Relaxed structures: NbCo6Ti5

In NbCo6Ti5, every Nb atom was replaced by Mo or Ta. Each began in the structure of NbCo6Ti5, and the atoms and the lattice relaxed within its symmetry.

NbCo6Ti5 (Cmmm), spin-polarized, relaxed in r2SCAN+rVV10:
{"group": "Cmmm", "cell": {"a": 4.227, "b": 12.695, "c": 6.001}, "sites": [["Co", "4l", 0, 0.5, 0.2574], ["Co", "8n", 0, 0.1689, 0.2532], ["Nb", "2a", 0, 0, 0], ["Ti", "2d", 0, 0, 0.5], ["Ti", "4i", 0, 0.3334, 0], ["Ti", "4j", 0, 0.3334, 0.5]]}

MoCo6Ti5 (Cmmm), spin-polarized, relaxed in PBEsol:
{"group": "Cmmm", "cell": {"a": 4.158, "b": 12.47, "c": 5.921}, "sites": [["Co", "4l", 0, 0.5, 0.2612], ["Co", "8n", 0, 0.1695, 0.2518], ["Mo", "2a", 0, 0, 0], ["Ti", "2d", 0, 0, 0.5], ["Ti", "4i", 0, 0.3378, 0], ["Ti", "4j", 0, 0.3332, 0.5]]}

MoCo6Ti5 (Cmmm), spin-polarized, relaxed in r2SCAN+rVV10:
{"group": "Cmmm", "cell": {"a": 4.216, "b": 12.636, "c": 5.961}, "sites": [["Co", "4l", 0, 0.5, 0.2555], ["Co", "8n", 0, 0.1687, 0.251], ["Mo", "2a", 0, 0, 0], ["Ti", "2d", 0, 0, 0.5], ["Ti", "4i", 0, 0.3365, 0], ["Ti", "4j", 0, 0.3333, 0.5]]}

TaCo6Ti5 (Cmmm), spin-polarized, relaxed in r2SCAN+rVV10:
{"group": "Cmmm", "cell": {"a": 4.231, "b": 12.692, "c": 5.987}, "sites": [["Co", "4l", 0, 0.5, 0.2537], ["Co", "8n", 0, 0.1675, 0.252], ["Ta", "2a", 0, 0, 0], ["Ti", "2d", 0, 0, 0.5], ["Ti", "4i", 0, 0.3326, 0], ["Ti", "4j", 0, 0.3331, 0.5]]}
